Relaxed structures: WAl5

One point defect at a time was put into WAl5: Al vacancy (site 1 of 3); W vacancy. The perfect cell has 48 atoms. Its lattice was held, and the atoms relaxed.

A neutral Al vacancy (site 1 of 3) in WAl5 (P6322), 48-atom cell, relaxed in r2SCAN (VASP):
{"group": "P312", "cell": {"a": 9.731, "c": 8.824}, "sites": [["Al", "1a", 0, 0, 0], ["Al", "1d", "1/3", "2/3", 0.5], ["Al", "1e", "2/3", "1/3", 0], ["Al", "3j", 0.1647, 0.3294, 0], ["Al", "3j", 0.5001, 0.0003, 0], ["Al", "3k", 0.3247, 0.1623, 0.5], ["Al", "3k", 0.5001, 0.0001, 0.5], ["Al", "6l", 0.0002, 0.1627, 0.7411], ["Al", "6l", 0.0005, 0.3305, 0.2506], ["Al", "6l", 0.1666, 0.5002, 0.7513], ["Al", "6l", 0.498, 0.1675, 0.7495], ["W", "1c", "1/3", "2/3", 0], ["W", "1f", "2/3", "1/3", 0.5], ["W", "3j", 0.3326, 0.1663, 0], ["W", "3k", 0.1723, 0.3446, 0.5]]}

A neutral Al vacancy (site 1 of 3) in WAl5 (P6322), 48-atom cell, relaxed in LDA (VASP):
{"group": "P312", "cell": {"a": 9.697, "c": 8.775}, "sites": [["Al", "1a", 0, 0, 0], ["Al", "1d", "1/3", "2/3", 0.5], ["Al", "1e", "2/3", "1/3", 0], ["Al", "3j", 0.1645, 0.329, 0], ["Al", "3j", 0.5002, 0.0004, 0], ["Al", "3k", 0.3234, 0.1617, 0.5], ["Al", "3k", 0.5002, 0.0003, 0.5], ["Al", "6l", 0.0004, 0.1629, 0.7406], ["Al", "6l", 0.0006, 0.3302, 0.2505], ["Al", "6l", 0.167, 0.5, 0.7515], ["Al", "6l", 0.4977, 0.1682, 0.7494], ["W", "1c", "1/3", "2/3", 0], ["W", "1f", "2/3", "1/3", 0.5], ["W", "3j", 0.3324, 0.1662, 0], ["W", "3k", 0.1725, 0.345, 0.5]]}

A neutral W vacancy in WAl5 (P6322), 48-atom cell, relaxed in r2SCAN (VASP):
{"group": "P312", "cell": {"a": 9.731, "c": 8.824}, "sites": [["Al", "1b", 0, 0, 0.5], ["Al", "1c", "1/3", "2/3", 0], ["Al", "1e", "2/3", "1/3", 0], ["Al", "1f", "2/3", "1/3", 0.5], ["Al", "3j", 0.1689, 0.3378, 0], ["Al", "3j", 0.3375, 0.1688, 0], ["Al", "3k", 0.0008, 0.5004, 0.5], ["Al", "3k", 0.1653, 0.3306, 0.5], ["Al", "6l", 0.1643, 0.0051, 0.7516], ["Al", "6l", 0.1654, 0.5041, 0.7489], ["Al", "6l", 0.3295, 0.0022, 0.2482], ["Al", "6l", 0.4999, 0.1644, 0.7493], ["W", "1d", "1/3", "2/3", 0.5], ["W", "3j", 0.001, 0.5005, 0], ["W", "3k", 0.3372, 0.1686, 0.5]]}

A neutral W vacancy in WAl5 (P6322), 48-atom cell, relaxed in LDA (VASP):
{"group": "P312", "cell": {"a": 9.697, "c": 8.775}, "sites": [["Al", "1b", 0, 0, 0.5], ["Al", "1c", "1/3", "2/3", 0], ["Al", "1e", "2/3", "1/3", 0], ["Al", "1f", "2/3", "1/3", 0.5], ["Al", "3j", 0.1692, 0.3384, 0], ["Al", "3j", 0.338, 0.169, 0], ["Al", "3k", 0.0007, 0.5004, 0.5], ["Al", "3k", 0.1652, 0.3304, 0.5], ["Al", "6l", 0.1643, 0.0054, 0.7519], ["Al", "6l", 0.1652, 0.5051, 0.7487], ["Al", "6l", 0.3297, 0.0028, 0.2481], ["Al", "6l", 0.4993, 0.1638, 0.7492], ["W", "1d", "1/3", "2/3", 0.5], ["W", "3j", 0.0012, 0.5006, 0], ["W", "3k", 0.3372, 0.1686, 0.5]]}
